Relaxed structures: POF

A uniaxial stress strained POF along [001]. Positive strain is tensile. Indices refer to the conventional cell of the ordered crystal (P21). The atoms and the rest of the lattice relaxed, so that the only stress is the imposed one.

POF (P21), relaxed in HSE06+D3 (VASP):
{"group": "P2_1", "cell": {"a": 4.751, "b": 4.408, "c": 5.016, "beta": 106.54}, "sites": [["F", "2a", 0.3907, 0.6196, 0.2989], ["O", "2a", 0.0955, 0.3, 0.949], ["P", "2a", 0.0611, 0.5033, 0.2123]]}

POF (P21), relaxed in LDA (CP2K):
{"group": "P2_1", "cell": {"a": 4.462, "b": 4.275, "c": 4.664, "beta": 105.48}, "sites": [["F", "2a", 0.393, 0.6441, 0.3303], ["O", "2a", 0.1321, 0.2837, 0.96], ["P", "2a", 0.0529, 0.4949, 0.2323]]}

POF (P21), +1.2% uniaxial strain along [001], relaxed in HSE06+D3 (VASP):
{"group": "P2_1", "cell": {"a": 4.747, "b": 4.408, "c": 5.065, "beta": 107.17}, "sites": [["F", "2a", 0.3936, 0.619, 0.2988], ["O", "2a", 0.0949, 0.3005, 0.9494], ["P", "2a", 0.0624, 0.5033, 0.2109]]}

POF (P21), +1.2% uniaxial strain along [001], relaxed in rVV10 (our DFT code):
{"group": "P2_1", "cell": {"a": 4.565, "b": 4.397, "c": 5.029, "beta": 108.38}, "sites": [["F", "2a", 0.4052, 0.6387, 0.3211], ["O", "2a", 0.1251, 0.2871, 0.9617], ["P", "2a", 0.0588, 0.497, 0.2193]]}

POF (P21), +1.2% uniaxial strain along [001], relaxed in r2SCAN+D3(BJ) (our DFT code):
{"group": "P2_1", "cell": {"a": 4.587, "b": 4.314, "c": 4.949, "beta": 107.12}, "sites": [["F", "2a", 0.3848, 0.6432, 0.319], ["O", "2a", 0.1263, 0.2835, 0.9662], ["P", "2a", 0.0531, 0.4961, 0.2181]]}

POF (P21), +1.2% uniaxial strain along [001], relaxed in LDA (CP2K):
{"group": "P2_1", "cell": {"a": 4.45, "b": 4.27, "c": 4.716, "beta": 105.98}, "sites": [["F", "2a", 0.396, 0.6441, 0.3291], ["O", "2a", 0.1323, 0.2843, 0.9601], ["P", "2a", 0.0541, 0.4944, 0.2302]]}

POF (P21), +2.4% uniaxial strain along [001], relaxed in HSE06+D3 (VASP):
{"group": "P2_1", "cell": {"a": 4.749, "b": 4.411, "c": 5.126, "beta": 107.92}, "sites": [["F", "2a", 0.3984, 0.6175, 0.297], ["O", "2a", 0.0928, 0.3018, 0.9487], ["P", "2a", 0.0653, 0.5035, 0.2092]]}

POF (P21), +2.4% uniaxial strain along [001], relaxed in rVV10 (our DFT code):
{"group": "P2_1", "cell": {"a": 4.552, "b": 4.391, "c": 5.09, "beta": 108.94}, "sites": [["F", "2a", 0.4077, 0.6391, 0.321], ["O", "2a", 0.1262, 0.2869, 0.9632], ["P", "2a", 0.0593, 0.4967, 0.2175]]}

POF (P21), +2.4% uniaxial strain along [001], relaxed in r2SCAN+D3(BJ) (our DFT code):
{"group": "P2_1", "cell": {"a": 4.575, "b": 4.308, "c": 5.008, "beta": 107.6}, "sites": [["F", "2a", 0.3864, 0.6439, 0.3186], ["O", "2a", 0.1276, 0.2833, 0.9678], ["P", "2a", 0.0532, 0.4957, 0.2161]]}

POF (P21), +2.4% uniaxial strain along [001], relaxed in LDA (CP2K):
{"group": "P2_1", "cell": {"a": 4.435, "b": 4.266, "c": 4.772, "beta": 106.52}, "sites": [["F", "2a", 0.3981, 0.6445, 0.3292], ["O", "2a", 0.1334, 0.2844, 0.9613], ["P", "2a", 0.0543, 0.4939, 0.2281]]}

POF (P21), +3.6% uniaxial strain along [001], relaxed in rVV10 (our DFT code):
{"group": "P2_1", "cell": {"a": 4.538, "b": 4.387, "c": 5.15, "beta": 109.5}, "sites": [["F", "2a", 0.4101, 0.6397, 0.3211], ["O", "2a", 0.1275, 0.2866, 0.965], ["P", "2a", 0.0596, 0.4965, 0.2156]]}

POF (P21), +3.6% uniaxial strain along [001], relaxed in r2SCAN+D3(BJ) (our DFT code):
{"group": "P2_1", "cell": {"a": 4.564, "b": 4.303, "c": 5.067, "beta": 108.08}, "sites": [["F", "2a", 0.3879, 0.6443, 0.3183], ["O", "2a", 0.1285, 0.2831, 0.9692], ["P", "2a", 0.0533, 0.4954, 0.2141]]}

POF (P21), +3.6% uniaxial strain along [001], relaxed in LDA (CP2K):
{"group": "P2_1", "cell": {"a": 4.507, "b": 4.409, "c": 4.829, "beta": 110.07}, "sites": [["F", "2a", 0.4608, 0.5718, 0.3011], ["O", "2a", 0.0425, 0.3413, 0.9039], ["P", "2a", 0.0892, 0.5097, 0.2252]]}

POF (P21), +3.6% uniaxial strain along [001], other dimensions held, relaxed in HSE06+D3 (VASP):
{"group": "P2_1", "cell": {"a": 4.76, "b": 4.405, "c": 5.188, "beta": 106.95}, "sites": [["F", "2a", 0.3902, 0.6184, 0.2944], ["O", "2a", 0.095, 0.3013, 0.9505], ["P", "2a", 0.0601, 0.5031, 0.2058]]}

POF (P21), +3.6% uniaxial strain along [001], other dimensions held, relaxed in rVV10 (our DFT code):
{"group": "P2_1", "cell": {"a": 4.592, "b": 4.402, "c": 5.151, "beta": 108.43}, "sites": [["F", "2a", 0.4045, 0.6353, 0.3161], ["O", "2a", 0.1216, 0.29, 0.9602], ["P", "2a", 0.0584, 0.4975, 0.2143]]}

POF (P21), +3.6% uniaxial strain along [001], other dimensions held, relaxed in r2SCAN+D3(BJ) (our DFT code):
{"group": "P2_1", "cell": {"a": 4.611, "b": 4.319, "c": 5.069, "beta": 107.26}, "sites": [["F", "2a", 0.384, 0.6409, 0.314], ["O", "2a", 0.1239, 0.2856, 0.9655], ["P", "2a", 0.0527, 0.4963, 0.2132]]}
